Relaxed structures: AuAgSn4

In AuAgSn4, one Sn atom in 16 was replaced by Ga, Ge or As. All runs used one cell of 24 atoms, in which the atoms and the lattice relaxed.

AuAgSn4 (C2/m), relaxed in r2SCAN:
{"group": "C2/m", "cell": {"a": 6.766, "b": 6.692, "c": 6.752, "beta": 96.03}, "sites": [["Ag", "2a", 0, 0, 0], ["Au", "2d", 0, 0.5, 0.5], ["Sn", "8j", 0.2483, 0.2337, 0.7485]]}

AuAgSn4 (C2/m), relaxed in PBEsol:
{"group": "C2/m", "cell": {"a": 6.699, "b": 6.665, "c": 6.686, "beta": 95.28}, "sites": [["Ag", "2a", 0, 0, 0], ["Au", "2d", 0, 0.5, 0.5], ["Sn", "8j", 0.2489, 0.236, 0.7493]]}

AuAgSn4 (C2/m), relaxed in r2SCAN+rVV10:
{"group": "C2/m", "cell": {"a": 6.729, "b": 6.656, "c": 6.713, "beta": 95.91}, "sites": [["Ag", "2a", 0, 0, 0], ["Au", "2d", 0, 0.5, 0.5], ["Sn", "8j", 0.2484, 0.2343, 0.7487]]}

AuAgSn4 (C2/m), relaxed in HSE06:
{"group": "C2/m", "cell": {"a": 6.756, "b": 6.707, "c": 6.765, "beta": 95.46}, "sites": [["Ag", "2a", 0, 0, 0], ["Au", "2d", 0, 0.5, 0.5], ["Sn", "8j", 0.2485, 0.235, 0.7479]]}

Ga substituting for Sn in AuAgSn4 (C2/m), 1 in 16, relaxed in r2SCAN:
24
Lattice="-4.2499 4.7861 6.6226 9.7891 -0.0504 -0.0998 0.0274 9.0964 -0.3207" pbc="T T T"
Ag 0.035 9.127 -0.272
Ag 4.882 4.492 -0.18
Ag 0.035 4.536 -0.133
Ag 4.878 0.01 -0.042
Sn 7.414 9.094 1.215
Sn 2.467 9.206 1.272
Sn 2.443 4.511 1.449
Sn 7.415 4.57 1.363
Sn 5.173 6.857 1.472
Ga 0.308 2.339 1.648
Sn 0.26 6.881 1.562
Sn 5.178 2.307 1.716
Au 2.793 6.918 3.039
Au 2.705 11.456 2.974
Au 7.63 6.88 3.106
Au -1.928 2.392 3.164
Sn 5.337 11.506 4.463
Sn 0.389 11.522 4.553
Sn 0.393 6.979 4.697
Sn 5.253 6.954 4.713
Sn 3.068 9.237 4.783
Sn -1.826 9.302 4.805
Sn 3.061 4.703 4.935
Sn -1.851 4.684 4.979

Ga substituting for Sn in AuAgSn4 (C2/m), 1 in 16, relaxed in PBEsol:
24
Lattice="-4.1945 4.7739 6.5481 9.3778 -0.097 -0.247 -0.0131 9.3367 -0.5332" pbc="T T T"
Ag 4.673 9.284 -0.64
Ag 4.676 4.616 -0.384
Ag 0 4.625 -0.221
Ag 0.012 0.055 0.026
Sn 7.121 9.258 0.953
Sn 2.374 9.309 1.085
Sn 7.129 4.542 1.224
Sn 4.841 7.011 1.16
Sn 2.368 4.578 1.349
Sn 0.152 7.07 1.27
Sn 4.859 2.35 1.441
Ga 0.162 2.384 1.554
Au 7.258 6.959 2.756
Au 2.585 6.997 2.882
Au 2.522 2.351 3.101
Au -2.002 2.399 3.224
Sn 5.016 11.616 4.204
Sn 0.323 11.663 4.325
Sn 2.768 9.411 4.413
Sn 5.011 6.954 4.533
Sn -1.943 9.456 4.536
Sn 0.318 6.992 4.615
Sn 2.768 4.72 4.687
Sn -1.924 4.777 4.805

Ga substituting for Sn in AuAgSn4 (C2/m), 1 in 16, relaxed in r2SCAN+rVV10:
24
Lattice="-4.2198 4.7681 6.5847 9.7181 -0.0493 -0.1009 0.0281 9.0584 -0.3155" pbc="T T T"
Ag 0.034 9.088 -0.268
Ag 4.848 4.473 -0.18
Ag 0.032 4.514 -0.13
Ag 4.839 0.007 -0.041
Sn 7.367 9.057 1.212
Sn 2.453 9.172 1.271
Sn 2.431 4.494 1.443
Sn 7.367 4.554 1.361
Sn 5.129 6.828 1.455
Sn 0.249 6.852 1.544
Ga 0.299 2.327 1.632
Sn 5.128 2.296 1.694
Au 2.771 6.891 3.021
Au 2.698 11.414 2.963
Au -1.92 2.382 3.149
Au 7.577 6.857 3.089
Sn 5.317 11.459 4.447
Sn 0.396 11.474 4.536
Sn 5.222 6.926 4.695
Sn 0.4 6.951 4.68
Sn 3.039 9.199 4.752
Sn -1.82 9.266 4.777
Sn -1.846 4.667 4.946
Sn 3.029 4.69 4.904

Ga substituting for Sn in AuAgSn4 (C2/m), 1 in 16, relaxed in HSE06:
24
Lattice="-4.2578 4.7935 6.6388 9.7806 -0.0559 -0.1133 0.0227 9.1189 -0.3305" pbc="T T T"
Ag 4.88 4.508 -0.197
Ag 4.879 -0.004 -0.051
Ag 0.029 4.541 -0.143
Ag 0.007 0.034 0.043
Sn 7.409 9.112 1.207
Sn 2.467 9.227 1.271
Sn 7.41 4.575 1.36
Sn 2.442 4.516 1.451
Sn 0.255 6.898 1.547
Sn 5.165 6.869 1.464
Ga 0.287 2.346 1.668
Sn 5.158 2.309 1.696
Au 2.778 6.93 3.031
Au 2.72 11.483 2.974
Au 7.63 6.891 3.092
Au -1.984 2.398 3.198
Sn 0.379 11.542 4.535
Sn 5.322 11.525 4.467
Sn 0.387 6.987 4.702
Sn 5.242 6.96 4.694
Sn 3.049 9.248 4.772
Sn -1.839 9.321 4.808
Sn 3.045 4.717 4.931
Sn -1.859 4.696 4.986

Ge substituting for Sn in AuAgSn4 (C2/m), 1 in 16, relaxed in r2SCAN:
24
Lattice="-4.1514 4.9188 6.6148 9.6851 -0.0476 -0.023 0.029 9.2359 -0.23" pbc="T T T"
Ag 0.024 4.563 -0.083
Ag 4.848 4.582 -0.117
Ag 0.006 0.037 0.02
Ag 4.82 -0.015 0.002
Sn 7.339 9.292 1.369
Sn 2.428 9.369 1.406
Sn 2.431 4.643 1.519
Sn 7.323 4.66 1.49
Sn 0.297 6.978 1.576
Sn 5.129 6.957 1.557
Sn 5.138 2.34 1.715
Ge 0.345 2.362 1.723
Au 2.761 11.68 3.08
Au -1.974 2.452 3.234
Au 7.595 7.035 3.159
Au 2.774 7.06 3.162
Sn 5.322 11.737 4.66
Sn 0.418 11.764 4.656
Sn 0.411 7.147 4.79
Sn 5.244 7.123 4.792
Sn -1.75 9.443 4.855
Sn 3.1 9.423 4.859
Sn -1.768 4.824 4.966
Sn 3.079 4.801 4.975

Ge substituting for Sn in AuAgSn4 (C2/m), 1 in 16, relaxed in PBEsol:
24
Lattice="-4.1638 4.7377 6.4375 9.4926 -0.076 -0.1388 0.0036 9.303 -0.5426" pbc="T T T"
Ag 4.748 9.259 -0.604
Ag 4.737 4.61 -0.332
Ag 0.012 4.621 -0.247
Ag 0.014 0.064 0.036
Sn 7.198 9.224 0.996
Sn 2.415 9.278 1.076
Sn 4.949 6.996 1.204
Sn 7.205 4.544 1.261
Sn 0.21 7.045 1.266
Sn 2.388 4.545 1.352
Sn 4.967 2.351 1.49
Ge 0.227 2.391 1.554
Au 7.387 6.942 2.799
Au 2.657 6.97 2.869
Au 2.632 2.328 3.139
Au -2.005 2.379 3.164
Sn 5.151 11.592 4.209
Sn 0.366 11.611 4.253
Sn 2.905 9.369 4.416
Sn 5.105 6.928 4.508
Sn -1.855 9.408 4.476
Sn 0.361 6.96 4.551
Sn 2.901 4.706 4.691
Sn -1.855 4.751 4.753

Ge substituting for Sn in AuAgSn4 (C2/m), 1 in 16, relaxed in r2SCAN+rVV10:
24
Lattice="-4.1169 4.8944 6.5707 9.6083 -0.0419 -0.0245 0.034 9.208 -0.2385" pbc="T T T"
Ag 0.027 4.552 -0.09
Ag 4.81 4.571 -0.121
Ag 0.006 0.034 0.022
Ag 4.786 -0.01 0
Sn 2.423 9.339 1.392
Sn 7.292 9.266 1.36
Sn 2.419 4.629 1.513
Sn 7.273 4.647 1.482
Sn 5.09 6.939 1.526
Sn 0.293 6.956 1.548
Sn 5.089 2.336 1.689
Ge 0.324 2.355 1.689
Au 2.744 11.642 3.048
Au 2.76 7.037 3.132
Au 7.541 7.013 3.135
Au -1.961 2.441 3.215
Sn 0.426 11.724 4.631
Sn 5.29 11.699 4.632
Sn 0.421 7.12 4.765
Sn 5.213 7.096 4.772
Sn -1.739 9.409 4.808
Sn 3.074 9.391 4.81
Sn -1.757 4.801 4.926
Sn 3.053 4.784 4.929

As substituting for Sn in AuAgSn4 (C2/m), 1 in 16, relaxed in r2SCAN:
24
Lattice="-4.5188 4.4704 6.4012 9.9838 -0.1882 -0.224 -0.1186 9.0378 -0.7984" pbc="T T T"
Ag 0.025 0.373 0.211
Sn 7.378 8.683 0.692
Sn 2.552 8.849 0.817
Sn 4.984 6.761 0.987
Sn 7.629 4.119 1.065
Sn 0.098 6.944 1.094
Sn 5.151 2.214 1.332
Sn 2.411 4.097 1.253
As -0.053 2.652 1.614
Au 7.358 10.986 2.265
Au 2.942 11.069 2.443
Au 2.582 6.53 2.646
Au -2.2 6.651 2.785
Sn 0.265 11.118 3.57
Sn 5.294 6.523 4.057
Sn 5.231 11.18 4.051
Sn 0.283 6.554 4.339
Sn 2.789 8.875 4.269
Sn -2.076 9.042 4.332
Sn 2.954 4.474 4.672
Sn -2.194 4.54 4.784
Ag 5.441 8.847 5.641
Ag 0.364 8.936 5.88
Ag 0.431 4.296 6.146

As substituting for Sn in AuAgSn4 (C2/m), 1 in 16, relaxed in r2SCAN+rVV10:
24
Lattice="-4.5132 4.4046 6.3615 9.9323 -0.1741 -0.258 -0.1045 8.9698 -0.8291" pbc="T T T"
Ag 0.018 0.355 0.199
Sn 7.354 8.62 0.615
Sn 2.536 8.779 0.754
Sn 4.967 6.708 0.939
Sn 7.577 4.089 1
Sn 0.092 6.891 1.068
Sn 2.406 4.067 1.195
Sn 5.122 2.205 1.304
As -0.054 2.613 1.61
Au 7.355 10.909 2.181
Au 2.918 10.999 2.358
Au 2.58 6.479 2.588
Au -2.208 6.594 2.749
Sn 0.271 10.987 3.537
Sn 5.259 6.452 4.004
Sn 5.214 11.068 3.95
Sn 2.772 8.814 4.188
Sn 0.28 6.462 4.274
Sn -2.09 8.956 4.295
Sn 2.916 4.439 4.621
Sn -2.193 4.5 4.751
Ag 5.392 8.759 5.576
Ag 0.362 8.829 5.793
Ag 0.416 4.234 6.105

As substituting for Sn in AuAgSn4 (C2/m), 1 in 16, relaxed in HSE06:
24
Lattice="-4.4398 4.5617 6.5654 9.7384 -0.073 -0.3628 0.0045 9.1943 -0.714" pbc="T T T"
Ag 4.877 4.631 -0.535
Ag 0.028 0.389 0.239
Sn 7.309 9.004 0.695
Sn 2.598 9.041 0.881
Sn 7.477 4.302 1.043
Sn 4.99 6.935 1.007
Sn 2.42 4.303 1.242
Sn 0.132 7.044 1.152
Sn 5.013 2.316 1.275
As 0.073 2.687 1.691
Au 7.306 11.301 2.307
Au 2.907 11.322 2.46
Au 2.574 6.71 2.7
Au -2.166 6.769 2.882
Sn 0.303 11.364 3.815
Sn 5.18 11.504 4.133
Sn 5.154 6.749 4.152
Sn 2.748 9.11 4.28
Sn 0.292 6.765 4.459
Sn -2.016 9.17 4.468
Sn 2.869 4.587 4.676
Sn -2.156 4.63 4.868
Ag 5.304 9.11 5.718
Ag 0.421 4.453 6.255
